Relaxed structures: NbWS3Se

Sheets with different numbers of (001) layers were taken from layered NbWS3Se, stacked as in the bulk. Indices refer to the conventional cell of the ordered crystal (P21/m). Each sheet stands free in vacuum, and its atoms and in-plane lattice relaxed.

NbWS3Se (P21/m), relaxed in rVV10:
{"group": "P2_1/m", "cell": {"a": 5.78, "b": 3.335, "c": 12.523, "beta": 90.62}, "sites": [["Nb", "2e", 0.4336, 0.25, 0.7431], ["S", "2e", 0.0825, 0.25, 0.6233], ["S", "2e", 0.4026, 0.25, 0.1302], ["S", "2e", 0.4073, 0.25, 0.3832], ["Se", "2e", 0.0903, 0.25, 0.8804], ["W", "2e", 0.0847, 0.25, 0.2561]]}

A sheet of NbWS3Se (P21/m), 1 layer, relaxed in r2SCAN+D3(BJ):
6
Lattice="3.2981 0 0 0 5.7176 0 0 0 16.3008" pbc="T T F"
Se 0.825 5.19 6.528
S 2.474 2.282 6.66
W 2.474 0.449 8.206
Nb 0.825 3.203 8.219
S 0.825 5.197 9.69
S 2.474 2.275 9.778

A sheet of NbWS3Se (P21/m), 1 layer, relaxed in rVV10:
6
Lattice="3.3383 0 0 0 5.7861 0 0 0 16.3008" pbc="T T F"
Se 0.835 5.25 6.494
S 2.504 2.311 6.641
W 2.504 0.453 8.208
Nb 0.835 3.243 8.222
S 0.835 5.257 9.714
S 2.504 2.304 9.801

A sheet of NbWS3Se (P21/m), 2 layers, relaxed in r2SCAN+D3(BJ):
12
Lattice="3.2933 0 0 0 5.7093 0 0 0 22.5262" pbc="T T F"
Se 0.823 5.18 6.549
S 2.47 2.275 6.677
W 2.47 0.446 8.229
Nb 0.823 3.196 8.24
S 0.823 5.188 9.713
S 2.47 2.269 9.795
S 0.823 3.305 12.731
S 2.47 0.386 12.813
Nb 2.47 2.378 14.286
W 0.823 5.128 14.297
S 0.823 3.299 15.849
Se 2.47 0.393 15.977

A sheet of NbWS3Se (P21/m), 2 layers, relaxed in rVV10:
12
Lattice="3.3355 0 0 0 5.781 0 0 0 22.5262" pbc="T T F"
Se 0.834 5.248 6.491
S 2.502 2.31 6.635
W 2.502 0.453 8.209
Nb 0.834 3.243 8.219
S 0.834 5.255 9.716
S 2.502 2.304 9.796
S 0.834 3.34 12.73
S 2.502 0.389 12.81
Nb 2.502 2.401 14.307
W 0.834 5.191 14.317
S 0.834 3.334 15.891
Se 2.502 0.396 16.035
